Relaxed structures: ZrAs2

The amount of Ge in ZrAs2 was varied, by putting it in place of one As atom (7-fold site) in cells of 24 and 12 atoms. In each cell the atoms and the lattice relaxed.

Ge substituting for As (7-fold site) in ZrAs2 (Pnma), 6.25% Ge, relaxed in PBE (Quantum ESPRESSO):
24
Lattice="0 -7.4345 0 6.81 -3.7172 -0.0029 -0.0039 3.7172 9.1589" pbc="T T T"
As 2.584 -6.503 0.401
As 2.584 -2.79 0.401
As 0.583 -4.647 1.361
As 0.577 -0.929 1.357
Zr 5.268 -6.512 1.461
Zr 5.268 -2.781 1.461
Zr 1.828 -6.511 3.112
Zr 1.828 -2.783 3.112
Ge 4.003 -4.647 3.214
As 3.984 -0.929 3.216
As 5.92 -6.455 4.172
As 5.92 -2.838 4.172
As 0.804 -4.647 4.957
As 0.821 -0.929 4.978
As 2.839 -6.493 5.926
As 2.839 -2.8 5.926
Zr 4.976 -4.647 6.098
Zr 4.97 -0.929 6.052
Zr 1.564 -4.647 7.669
Zr 1.561 -0.929 7.68
As 6.25 -6.511 7.802
As 6.25 -2.782 7.802
As 4.218 -4.647 8.772
As 4.235 -0.929 8.767

Ge substituting for As (7-fold site) in ZrAs2 (Pnma), 12.5% Ge, relaxed in PBE (Quantum ESPRESSO):
12
Lattice="0 -3.708 0 -6.796 0 0.0022 0.0031 0 -9.1929" pbc="T T T"
As -4.214 -2.781 -8.778
As -6.205 -0.927 -7.817
Zr -1.514 -2.781 -7.746
Zr -5.001 -2.781 -6.053
Ge -2.791 -0.927 -5.959
As -0.958 -2.781 -5.026
As -5.99 -0.927 -4.201
As -3.954 -2.781 -3.247
Zr -1.81 -0.927 -3.074
Zr -5.22 -0.927 -1.491
As -0.537 -2.781 -1.366
As -2.563 -0.927 -0.387
